Trigonal Ag3AsO3 from first principles

The starting structure is that of Ag3AsS3 (R3c), with S replaced by O.

How was it computed?
The geometry is from PBEsol (VASP, 520 eV cutoff) under symmetry constraints. Single-point runs followed with the hybrid PBE0@PBE (GPAW) and r2SCAN (VASP). Values from the machine-learned potential SevenNet-0 follow a separate relaxation.

Computing times, on virtual CPUs of a shared server
Method | k-points | One run
PBEsol (VASP) | 5×5×5 | not given
r2SCAN (VASP) | 5×5×5 | not given
PBE0@PBE (GPAW) | 3×3×3 | 5.5 min on 6 CPUs
SevenNet-0 | n/a | under 1 s on 1 CPU
One run is the wall time to compute the 14-atom cell from scratch, at fixed geometry with those k-points, plus any analysis of its bands, orbitals and charges, which differs between methods.

The PBE0@PBE k-mesh misses a band edge, which was reached by a step of 0.24 eV along the PBEsol bands. In PBEsol, the conduction edge lies off the points of symmetry and was only roughly located, which at times puts the electron mass 10% or more off. In PBEsol, the valence edge lies off the points of symmetry and was only roughly located, which at times puts the hole mass 10% or more off.

Where are the atoms?
data_Ag3AsO3
_symmetry_space_group_name_H-M 'R3c'
_symmetry_Int_Tables_number 161
_cell_length_a 8.004
_cell_length_b 8.004
_cell_length_c 10.413
_cell_angle_alpha 90
_cell_angle_beta 90
_cell_angle_gamma 120
loop_
_atom_site_label
_atom_site_fract_x
_atom_site_fract_y
_atom_site_fract_z
O1 0.1063 0.5516 0.1335
As1 0 0 0.3866
Ag1 0.2097 0.2028 0.1649

Ag has 3 O at 2.24 to 2.51 Å; As has 3 O at 1.78 Å.

What does the calculation predict?
Band gap (eV): PBEsol gives 1.89, PBE0@PBE gives 3.72, r2SCAN gives 2.24
Formation energy (eV/atom): PBEsol gives −0.567, SevenNet-0 gives −0.557
Volume per atom (Å³): PBEsol gives 13.75, SevenNet-0 gives 14.53
Bulk modulus (GPa): SevenNet-0 gives 65
Harmonic-mean electron mass (m_e): PBEsol gives 1.213
Harmonic-mean hole mass (m_e): PBEsol gives 1.16

In PBEsol the gap is indirect; the valence edge is mainly O p and Ag d. In Quantum ESPRESSO, PBEsol gives a formation energy of −0.518 eV/atom.

What is known of its stability?
At 0 K, SevenNet-0 finds no imaginary vibration at the zone centre.